Crystal record: ZrHf2TiS8 (C222)

ZrHf2TiS8 was modelled from ZrTi3O8 (C222; itself made from TiO2 by substitution) by replacing 66.7% of the Ti by Hf in an ordered pattern, then replacing O by S.

PBE: plane-wave DFT (VASP), gave the structure
MACE-MPA-0: machine-learned potential, relaxed for itself

Computing times, on virtual CPUs of a shared server
Method | k-points | One run
PBE (VASP) | 6×6×5 | 3.6 min on 6 CPUs
TPSS (VASP) | 6×6×5 | 5.8 min on 12 CPUs
MACE-MPA-0 | n/a | under 1 s on 1 CPU
One run is the wall time to compute the 12-atom cell from scratch, at fixed geometry with those k-points, plus any analysis of its bands, orbitals and charges, which differs between methods.

The formation energy's elemental references include the S8 molecule.

{"space_group": "C222 (No. 21)", "abc_angstrom": [7.073, 11.073, 7.077], "angles": [90, 90, 90], "sites": [["S", "8l", 0.2459, 0.0224, 0.2437], ["S", "4g", 0, 0.2183, 0], ["S", "4h", 0, 0.2705, 0.5], ["Ti", "2a", 0, 0, 0], ["Hf", "4k", 0.25, 0.25, 0.2491], ["Zr", "2c", 0, 0.5, 0.5]]}

Hf has 6 S at 2.52 Å; Zr has 6 S at 2.54 to 2.57 Å; Ti has 6 S at 2.42 to 2.46 Å.

At 0 K, MACE-MPA-0 finds it unstable, with imaginary vibration at the zone centre (down to 72i cm⁻¹).

Property | PBE | MACE-MPA-0
Band gap (eV) | 0.17 | n/a
Formation energy (eV/atom) | −1.366 | −1.357
Volume per atom (Å³) | 23.09 | 22.75

The PBE gap is so narrow that the bands may be crossed or inverted.